Relaxed structures: GaAl2P3

In GaAl2P3, one P atom in 12 (site 4 of 6) was replaced by Si, S or Se. All runs used one cell of 24 atoms, in which the atoms and the lattice relaxed.

GaAl2P3 (Pm), relaxed in r2SCAN (our DFT code):
{"group": "Pm", "cell": {"a": 6.7, "b": 3.869, "c": 9.475, "beta": 90.01}, "sites": [["Al", "1a", 0.3327, 0, 0.6664], ["Al", "1a", 0.6671, 0, 0.3332], ["Al", "1b", 0.5004, 0.5, 0.9997], ["Al", "1b", 0.8336, 0.5, 0.6672], ["Ga", "1a", 0.0002, 0, 0.0006], ["Ga", "1b", 0.1663, 0.5, 0.3329], ["P", "1a", 0.3331, 0, 0.4163], ["P", "1a", 0.6666, 0, 0.0833], ["P", "1a", 0, 0, 0.7505], ["P", "1b", 0.1669, 0.5, 0.0834], ["P", "1b", 0.4996, 0.5, 0.7495], ["P", "1b", 0.8334, 0.5, 0.417]]}

GaAl2P3 (Pm), relaxed in PBEsol (our DFT code):
{"group": "Pm", "cell": {"a": 6.688, "b": 3.862, "c": 9.458, "beta": 90.01}, "sites": [["Al", "1a", 0.5004, 0, 0.9997], ["Al", "1a", 0.8337, 0, 0.6672], ["Al", "1b", 0.3326, 0.5, 0.6663], ["Al", "1b", 0.667, 0.5, 0.3333], ["Ga", "1a", 0.1663, 0, 0.3328], ["Ga", "1b", 0.0003, 0.5, 0.0008], ["P", "1a", 0.1667, 0, 0.0835], ["P", "1a", 0.4996, 0, 0.7494], ["P", "1a", 0.8338, 0, 0.4169], ["P", "1b", 0, 0.5, 0.7509], ["P", "1b", 0.3327, 0.5, 0.416], ["P", "1b", 0.667, 0.5, 0.0832]]}

GaAl2P3 (Pm), relaxed in r2SCAN+D3(BJ) (our DFT code):
{"group": "Pm", "cell": {"a": 6.672, "b": 3.852, "c": 9.435, "beta": 90.01}, "sites": [["Al", "1a", 0.3327, 0, 0.6664], ["Al", "1a", 0.6671, 0, 0.3332], ["Al", "1b", 0.5004, 0.5, 0.9996], ["Al", "1b", 0.8336, 0.5, 0.6672], ["Ga", "1a", 0.0002, 0, 0.0006], ["Ga", "1b", 0.1663, 0.5, 0.3329], ["P", "1a", 0.3331, 0, 0.4162], ["P", "1a", 0.6667, 0, 0.0833], ["P", "1a", 0, 0, 0.7506], ["P", "1b", 0.1669, 0.5, 0.0834], ["P", "1b", 0.4996, 0.5, 0.7495], ["P", "1b", 0.8334, 0.5, 0.417]]}

GaAl2P3 (Pm), relaxed in LDA (CP2K):
{"group": "Pm", "cell": {"a": 6.638, "b": 3.834, "c": 9.388, "beta": 90.0}, "sites": [["Al", "1a", 0.3326, 0, 0.6664], ["Al", "1a", 0.6671, 0, 0.3332], ["Al", "1b", 0.5004, 0.5, 0.9996], ["Al", "1b", 0.8336, 0.5, 0.6672], ["Ga", "1a", 0.0002, 0, 0.0007], ["Ga", "1b", 0.1663, 0.5, 0.333], ["P", "1a", 0.3332, 0, 0.4163], ["P", "1a", 0.6665, 0, 0.0833], ["P", "1a", 0, 0, 0.7505], ["P", "1b", 0.167, 0.5, 0.0834], ["P", "1b", 0.4996, 0.5, 0.7494], ["P", "1b", 0.8333, 0.5, 0.417]]}

Si substituting for P (site 4 of 6) in GaAl2P3 (Pm), 1 in 12, relaxed in r2SCAN (our DFT code):
24
Lattice="-6.6969 -3.866 0.0013 6.6969 -3.866 -0.0013 -0.0019 3.866 9.5689" pbc="T T T"
P -1.111 -5.799 0.808
P -4.466 -3.872 0.81
P 2.231 -3.86 0.809
Si -1.12 -1.933 0.847
Al 2.233 -3.865 3.193
Ga -1.118 -1.933 3.208
Ga 5.581 -1.933 3.193
Al 2.233 -0.001 3.193
P -2.234 -3.872 4.016
P -5.579 -1.933 3.994
P 1.125 -1.933 3.996
P -2.234 0.006 4.016
Al 1.125 -1.933 6.349
Al -5.579 -1.933 6.376
Al -2.231 0.005 6.383
Al 4.466 -0.005 6.382
P 0.009 -3.855 7.166
P -3.345 -1.933 7.181
P 3.34 -1.933 7.172
P 0.009 -0.011 7.166
Ga 0 -3.861 9.531
Al 3.29 -1.933 9.523
Ga 0 -0.005 9.531
Al -3.348 -1.933 9.556

Si substituting for P (site 4 of 6) in GaAl2P3 (Pm), 1 in 12, relaxed in PBEsol (our DFT code):
24
Lattice="-6.6821 -3.8574 0.0016 6.6821 -3.8574 -0.0016 -0.0023 3.8574 9.557" pbc="T T T"
P -1.106 -5.786 0.808
P -4.459 -3.863 0.81
P 2.223 -3.852 0.808
Si -1.116 -1.929 0.848
Al 2.229 -3.857 3.187
Ga -1.117 -1.929 3.206
Ga 5.568 -1.929 3.185
Al 2.229 -0.001 3.187
P -2.227 -3.865 4.009
P -5.569 -1.929 3.99
P 1.119 -1.929 3.988
P -2.227 0.007 4.009
Al 1.123 -1.929 6.338
Al -5.568 -1.929 6.368
Al -2.225 0.006 6.374
Al 4.457 -0.006 6.373
P 0.01 -3.845 7.161
P -3.337 -1.929 7.171
P 3.332 -1.929 7.164
P 0.01 -0.013 7.161
Ga -0.002 -3.853 9.519
Al -3.34 -1.929 9.544
Al 3.284 -1.929 9.513
Ga -0.002 -0.005 9.519

Si substituting for P (site 4 of 6) in GaAl2P3 (Pm), 1 in 12, relaxed in r2SCAN+D3(BJ) (our DFT code):
24
Lattice="-6.6669 -3.8494 0.0014 6.6669 -3.8494 -0.0014 -0.0019 3.8494 9.5305" pbc="T T T"
P -1.105 -5.774 0.805
P -4.446 -3.855 0.807
P 2.22 -3.843 0.806
Si -1.116 -1.925 0.845
Al 2.223 -3.848 3.179
Ga -1.113 -1.925 3.197
Ga 5.556 -1.925 3.179
Al 2.223 -0.001 3.179
P -2.224 -3.856 3.999
P -5.554 -1.925 3.978
P 1.12 -1.925 3.979
P -2.224 0.007 3.999
Al 1.12 -1.925 6.323
Al -5.554 -1.925 6.35
Al -2.22 0.005 6.357
Al 4.447 -0.005 6.356
P 0.01 -3.838 7.138
P 3.326 -1.925 7.143
P 0.01 -0.012 7.138
P -3.33 -1.925 7.152
Ga -0.001 -3.845 9.493
Al -3.333 -1.925 9.517
Al 3.275 -1.925 9.485
Ga -0.001 -0.004 9.493

Si substituting for P (site 4 of 6) in GaAl2P3 (Pm), 1 in 12, relaxed in LDA (CP2K):
24
Lattice="-6.6319 -3.8294 0.0017 6.6319 -3.8294 -0.0017 -0.0025 3.8294 9.4831" pbc="T T T"
P -1.099 -5.744 0.801
P -4.423 -3.835 0.803
P 2.209 -3.824 0.801
Si -1.112 -1.915 0.841
Al 2.211 -3.828 3.162
Ga -1.108 -1.915 3.179
Ga 5.526 -1.915 3.161
Al 2.211 -0.001 3.162
P -2.213 -3.836 3.98
P -5.525 -1.915 3.959
P 1.113 -1.915 3.959
P -2.213 0.006 3.98
Al -5.526 -1.915 6.32
Al 1.115 -1.915 6.291
Al -2.209 0.006 6.326
Al 4.423 -0.006 6.324
P 0.01 -3.817 7.103
P -3.312 -1.915 7.116
P 3.308 -1.915 7.11
P 0.01 -0.012 7.103
Ga -0.003 -3.828 9.447
Al 3.261 -1.915 9.441
Ga -0.003 -0.001 9.447
Al -3.315 -1.915 9.47

S substituting for P (site 4 of 6) in GaAl2P3 (Pm), 1 in 12, relaxed in r2SCAN (our DFT code):
24
Lattice="-6.6935 -3.8806 0.0027 6.6935 -3.8806 -0.0027 -0.0038 3.8806 9.4361" pbc="T T T"
P -1.142 -5.821 0.796
P -4.447 -3.88 0.789
P 2.247 -3.881 0.786
S -1.132 -1.94 0.787
Al 2.217 -3.884 3.145
Al 2.217 0.003 3.145
Ga -1.131 -1.94 3.235
Ga 5.582 -1.94 3.152
P -2.241 -3.89 3.919
P -5.579 -1.94 3.938
P 1.113 -1.94 3.926
P -2.241 0.009 3.919
Al -2.233 -3.878 6.291
Al 1.109 -1.94 6.316
Al -2.233 -0.003 6.291
Al 1.112 1.94 6.301
P -0.005 -3.885 7.072
P -3.346 -1.94 7.063
P 3.358 -1.94 7.069
P -0.005 0.004 7.072
Ga 0.042 -3.777 9.409
Al 3.318 -1.94 9.423
Ga 0.042 -0.104 9.409
Al 3.328 1.94 9.418

S substituting for P (site 4 of 6) in GaAl2P3 (Pm), 1 in 12, relaxed in PBEsol (our DFT code):
24
Lattice="-6.6793 -3.8717 0.0003 6.6793 -3.8717 -0.0003 -0.0004 3.8717 9.4214" pbc="T T T"
P -1.142 -5.808 0.798
P -4.44 -3.872 0.788
P 2.239 -3.871 0.788
S -1.12 -1.936 0.785
Al 2.214 -3.874 3.144
Ga 5.572 -1.936 3.15
Al 2.214 0.003 3.144
Ga -1.125 -1.936 3.225
P -2.232 -3.882 3.908
P -5.568 -1.936 3.931
P 1.112 -1.936 3.924
P -2.232 0.01 3.908
Al -2.225 -3.868 6.276
Al 1.109 -1.936 6.309
Al -2.225 -0.004 6.276
Al 1.113 1.936 6.292
P -3.335 -1.936 7.049
P -0.004 -3.877 7.063
P 3.355 -1.936 7.057
P -0.004 0.005 7.063
Ga 0.041 -3.772 9.395
Al 3.316 -1.936 9.408
Ga 0.041 -0.1 9.395
Al 3.322 1.936 9.402

S substituting for P (site 4 of 6) in GaAl2P3 (Pm), 1 in 12, relaxed in r2SCAN+D3(BJ) (our DFT code):
24
Lattice="-6.6642 -3.8643 0.0015 6.6642 -3.8643 -0.0015 -0.0022 3.8643 9.3937" pbc="T T T"
P -1.138 -5.796 0.793
P -4.427 -3.864 0.785
P 2.237 -3.864 0.783
S -1.124 -1.932 0.782
Al 2.208 -3.867 3.133
Ga 5.558 -1.932 3.14
Al 2.208 0.003 3.133
Ga -1.125 -1.932 3.216
P -2.229 -3.873 3.899
P -5.555 -1.932 3.92
P 1.109 -1.932 3.909
P -2.229 0.009 3.899
Al -2.222 -3.861 6.261
Al 1.105 -1.932 6.29
Al -2.222 -0.003 6.261
Al 1.109 1.932 6.273
P -0.005 -3.869 7.041
P -3.329 -1.932 7.03
P 3.345 -1.932 7.037
P -0.005 0.005 7.041
Ga 0.042 -3.762 9.368
Al 3.306 -1.932 9.381
Ga 0.042 -0.103 9.368
Al 3.315 1.932 9.376

S substituting for P (site 4 of 6) in GaAl2P3 (Pm), 1 in 12, relaxed in LDA (CP2K):
24
Lattice="-6.6317 -3.8446 0.0015 6.6317 -3.8446 -0.0015 -0.0021 3.8446 9.3469" pbc="T T T"
P -1.136 -5.767 0.79
P -4.405 -3.845 0.782
P 2.227 -3.845 0.78
S -1.114 -1.922 0.777
Al 2.197 -3.848 3.118
Ga 5.532 -1.922 3.124
Al 2.197 0.003 3.118
Ga -1.118 -1.922 3.193
P -2.22 -3.854 3.88
P -5.526 -1.922 3.902
P 1.105 -1.922 3.892
P -2.22 0.009 3.88
Al -2.21 -3.84 6.229
Al -2.21 -0.004 6.229
Al 1.104 1.922 6.243
Al 1.099 -1.922 6.259
P -0.005 -3.85 7.004
P -3.313 -1.922 6.994
P 3.33 -1.922 7
P -0.005 0.005 7.004
Ga 0.037 -3.75 9.324
Al 3.29 -1.922 9.333
Ga 0.037 -0.095 9.324
Al 3.297 1.922 9.328

Se substituting for P (site 4 of 6) in GaAl2P3 (Pm), 1 in 12, relaxed in r2SCAN (our DFT code):
24
Lattice="-6.7152 -3.8911 0.0006 6.7152 -3.8911 -0.0006 -0.0008 3.8911 9.479" pbc="T T T"
P -1.148 -5.837 0.8
P -4.464 -3.897 0.795
P 2.252 -3.885 0.794
Se -1.12 -1.946 0.795
Al 2.228 -3.896 3.162
Ga 5.603 -1.946 3.17
Al 2.228 0.005 3.162
Ga -1.132 -1.946 3.341
P 1.134 -1.946 3.946
P -2.254 -3.911 3.954
P -5.594 -1.946 3.953
P -2.254 0.02 3.954
Al 1.121 -1.946 6.325
Al -2.242 0.001 6.327
Al 4.473 -0.001 6.326
Al 1.12 1.946 6.325
P 0.001 -3.889 7.085
P -3.356 -1.946 7.095
P 3.362 -1.946 7.097
P 0.001 -0.002 7.085
Ga 0.073 -3.741 9.419
Al 3.258 -1.946 9.439
Ga 0.073 -0.15 9.419
Al 3.343 1.946 9.457

Se substituting for P (site 4 of 6) in GaAl2P3 (Pm), 1 in 12, relaxed in PBEsol (our DFT code):
24
Lattice="-6.7022 -3.8827 -0.0004 6.7022 -3.8827 0.0004 0.0005 3.8827 9.4624" pbc="T T T"
P -1.147 -5.824 0.802
P -4.457 -3.891 0.795
P 2.246 -3.874 0.795
Se -1.113 -1.941 0.796
Al 2.224 -3.888 3.159
Ga 5.594 -1.941 3.165
Al 2.224 0.005 3.159
Ga -1.129 -1.941 3.334
P -2.247 -3.905 3.944
P -5.585 -1.941 3.947
P 1.132 -1.941 3.941
P -2.247 0.023 3.944
Al 1.119 -1.941 6.315
Al -2.236 0.001 6.313
Al 4.466 -0.001 6.313
Al 1.119 1.941 6.315
P 0.001 -3.881 7.074
P -3.347 -1.941 7.079
P 3.357 -1.941 7.083
P 0.001 -0.001 7.074
Ga 0.072 -3.736 9.404
Al -3.365 -1.941 9.437
Al 3.253 -1.941 9.423
Ga 0.072 -0.147 9.404

Se substituting for P (site 4 of 6) in GaAl2P3 (Pm), 1 in 12, relaxed in r2SCAN+D3(BJ) (our DFT code):
24
Lattice="-6.6856 -3.8747 -0.0003 6.6856 -3.8747 0.0003 0.0005 3.8747 9.4367" pbc="T T T"
P -1.145 -5.812 0.798
P -4.444 -3.882 0.792
P 2.242 -3.868 0.792
Se -1.113 -1.937 0.79
Al 2.218 -3.88 3.149
Al 2.218 0.005 3.149
Ga 5.579 -1.937 3.158
Ga -1.126 -1.937 3.323
P -2.242 -3.894 3.934
P -5.569 -1.937 3.936
P 1.129 -1.937 3.929
P -2.242 0.02 3.934
Al 1.116 -1.937 6.298
Al -2.231 0 6.298
Al 4.454 0 6.298
Al 1.116 1.937 6.298
P 0.001 -3.874 7.054
P -3.34 -1.937 7.062
P 3.348 -1.937 7.064
P 0.001 -0.001 7.054
Ga 0.073 -3.725 9.377
Al 3.245 -1.937 9.398
Ga 0.073 -0.149 9.377
Al 3.328 1.937 9.415

Se substituting for P (site 4 of 6) in GaAl2P3 (Pm), 1 in 12, relaxed in LDA (CP2K):
24
Lattice="-6.6537 -3.8562 0.0004 6.6537 -3.8562 -0.0004 -0.0006 3.8562 9.3903" pbc="T T T"
P -1.142 -5.784 0.794
P -4.42 -3.864 0.789
P 2.233 -3.849 0.789
Se -1.106 -1.928 0.788
Al 2.206 -3.862 3.134
Ga 5.553 -1.928 3.141
Al 2.206 0.005 3.134
Ga -1.122 -1.928 3.305
P -2.234 -3.878 3.917
P -5.542 -1.928 3.918
P 1.125 -1.928 3.911
P -2.234 0.022 3.917
Al 1.11 -1.928 6.267
Al -2.221 0 6.267
Al 4.433 0 6.266
Al 1.11 1.928 6.268
P 0.001 -3.855 7.016
P -3.324 -1.928 7.026
P 3.332 -1.928 7.028
P 0.001 -0.001 7.016
Ga 0.07 -3.712 9.333
Ga 0.07 -0.144 9.333
Al -3.343 -1.928 9.366
Al 3.229 -1.928 9.351
